Computed properties of TaNiAl5 (P4/mmm)

TaNiAl5 was derived from HfNiAl5 (P4/mmm) by replacing Hf by Sc, then replacing Sc by Ta.

How was it computed?
r2SCAN: meta-GGA DFT (VASP), gave the structure
HSE06: hybrid DFT (VASP), at the r2SCAN geometry
RPA@r2SCAN: random-phase approximation (VASP), at the r2SCAN geometry

Computing times, on virtual CPUs of a shared Intel Xeon server
Method | k-points | One run
r2SCAN (VASP) | 9×9×6 | not given
r2SCAN (GPAW) | 9×9×6 | 3.8 min on 4 CPUs
rSCAN (VASP) | 9×9×6 | not given
OFR2 (VASP) | 9×9×6 | not given
HSE06 (VASP) | 8×8×6 | not given
HSEsol (VASP) | 8×8×6 | not given
RPA@r2SCAN (VASP) | n/a | not given
PBEsol+DMFT (w2dynamics) | 10×10×6 | not given
One run is the wall time to compute the 7-atom cell from scratch, at fixed geometry with those k-points, plus any analysis of its bands, orbitals and charges, which differs between methods. HSE06 (VASP) takes its exact exchange from every second k-point along each axis. HSEsol (VASP) takes its exact exchange from every second k-point along each axis. The RPA's time for a cell covers about twenty starts of its program, on the primitive cell and several k-meshes, which count as one run. DMFT's k-points and times are for primitive cells, which can have fewer atoms, and one run covers its bands and all the iterations of its loop.

The properties listed below are for a state with no moment on Ni. The RPA's numerical error is about 5 meV per atom in a crystal with a clear gap and 15 in one without, or at times three times that, so it doesn't resolve smaller differences. Its formation energies count from magnetic elements whose own energies can be 0.1 to 0.2 eV per atom off. HSE06 tends to make a metal's bands too wide and its moments too large, so a GGA is often nearer to measurement. The density of states is a broadened average over interpolated bands, and can be 20% or more from the value at the Fermi level itself.

Where are the atoms?
data_TaNiAl5
_symmetry_space_group_name_H-M 'P4/mmm'
_symmetry_Int_Tables_number 123
_cell_length_a 4.049
_cell_length_b 4.049
_cell_length_c 6.522
_cell_angle_alpha 90
_cell_angle_beta 90
_cell_angle_gamma 90
loop_
_atom_site_label
_atom_site_fract_x
_atom_site_fract_y
_atom_site_fract_z
Al1 0.5 0.5 0
Al2 0 0.5 0.2969
Ni1 0 0 0.5
Ta1 0 0 0

What does the calculation predict?
Formation energy (eV/atom): r2SCAN gives −0.322, RPA@r2SCAN gives −0.289
Volume per atom (Å³): r2SCAN gives 15.28
Density of states at E_F (states/eV per atom): r2SCAN gives 0.46, HSE06 gives 0.33

It has no band gap in r2SCAN, and the states at the Fermi level are mainly Ta d and Ni d. It has none in HSE06 or HSEsol either. Dynamical mean-field theory (PBEsol+DMFT in w2dynamics; U = 8.5 eV and J = 0.93 eV on Ni d) describes the paramagnet at 600 K. Such results depend on U and J. The paramagnet is a Fermi liquid. It has a mass enhancement of 1.0 and no large unscreened d moment.

What is known of its stability?
At 0 K, the machine-learned potential PET-OMat-S finds no imaginary vibration in a supercell of 56 atoms.